La2ScTiO6 (Fm-3m)

La2ScTiO6 was modelled from La2FeAlO6 (Fm-3m; itself made from LaAlO3 by substitution) by replacing Fe by Sc, then replacing Al by Ti.

Method
We optimised the atoms and lattice with plane-wave r2SCAN in VASP, keeping the symmetry. For comparison we relaxed it with PBEsol (VASP), the machine-learned potential MACE-MPA-0 and LAK (VASP).

Computing times, on virtual CPUs of a shared server
Method | k-points | One run
r2SCAN (VASP) | 7×7×7 | 3.8 min on 1 CPU
PBEsol (VASP) | 7×7×7 | 2.7 min on 1 CPU
LAK (VASP) | 7×7×7 | 3 min on 2 CPUs
MACE-MPA-0 | n/a | under 1 s on 1 CPU
One run is the wall time to compute the 10-atom cell from scratch, at fixed geometry with those k-points, plus any analysis of its bands, orbitals and charges, which differs between methods.

A machine-learned potential finds that this structure, once disturbed, distorts and gains at least 90 meV per atom. The density of states is a broadened average over interpolated bands, and can be 20% or more from the value at the Fermi level itself.

Structure
data_La2ScTiO6
_symmetry_space_group_name_H-M 'Fm-3m'
_symmetry_Int_Tables_number 225
_cell_length_a 7.991
_cell_length_b 7.991
_cell_length_c 7.991
_cell_angle_alpha 90
_cell_angle_beta 90
_cell_angle_gamma 90
loop_
_atom_site_label
_atom_site_fract_x
_atom_site_fract_y
_atom_site_fract_z
O1 0 0 0.2556
Ti1 0 0 0.5
Sc1 0 0 0
La1 0.25 0.25 0.25

Properties
Property | Method and value
Formation energy (eV/atom) | r2SCAN gives −3.601, PBEsol gives −3.382, MACE-MPA-0 gives −3.436
Volume per atom (Å³) | r2SCAN gives 12.75, PBEsol gives 12.49, MACE-MPA-0 gives 12.81, LAK gives 13.16
Bulk modulus (GPa) | MACE-MPA-0 gives 179
Density of states at E_F (states/eV per atom) | r2SCAN gives 0.46, PBEsol gives 0.42, LAK gives 0.49

It has no band gap in r2SCAN, and the states at the Fermi level are mainly Ti d and La f.

Stability
At 0 K, MACE-MPA-0 finds it unstable, with imaginary vibration at the zone centre (down to 202i cm⁻¹).